Computed properties of Pb2Cr2Te5 (P-3m1)

Pb2Cr2Te5 was modelled from Ge2V2Te5 (P-3m1; itself made from Ge2Sb2Te5 by substitution) by replacing Ge by Pb, then replacing V by Cr.

How was it computed?
Structure relaxed by rVV10 in a DFT program.

Computing times, on virtual CPUs of a shared Intel Xeon (Granite Rapids) server
Method | k-points | One run
rVV10 | 9×9×2 | 2.8 min on 2 CPUs
r2SCAN+rVV10 | 9×9×2 | 3.1 min on 2 CPUs
One run is the wall time to compute the 9-atom cell from scratch, at fixed geometry with those k-points, plus any analysis of its bands, orbitals and charges, which differs between methods.

The density of states is a broadened average over interpolated bands, and can be 20% or more from the value at the Fermi level itself. Bulk Pb2Cr2Te5 was computed with parallel spins. At its relaxed geometry under rVV10, the lower of two antiparallel starts ends about 20 meV per magnetic atom higher, and no other order was tried. The geometry comes from the rVV10 functional, which tends to make lattice constants too large, by up to about 3%.

What does the calculation predict?
Property | rVV10
Formation energy (eV/atom) | −0.146
Spin moment per atom (μB) | 0.69
Volume per atom (Å³) | 29.79
Density of states at E_F (states/eV per atom) | 0.30

It has no band gap in rVV10, and the states at the Fermi level are mainly Te p and Cr d.

Where are the atoms?
The crystal is trigonal (P-3m1). Its primitive cell in POSCAR format:
Pb2Cr2Te5
1.0
3.6441 2.104 0
-3.6441 2.104 0
0 0 17.4842
Cr Pb Te
2 2 5
Direct
0 0 0.6621
0 0 0.3379
0.3333 0.6667 0.879
0.6667 0.3333 0.121
0 0 0
0.6667 0.3333 0.7488
0.3333 0.6667 0.2512
0.3333 0.6667 0.5846
0.6667 0.3333 0.4154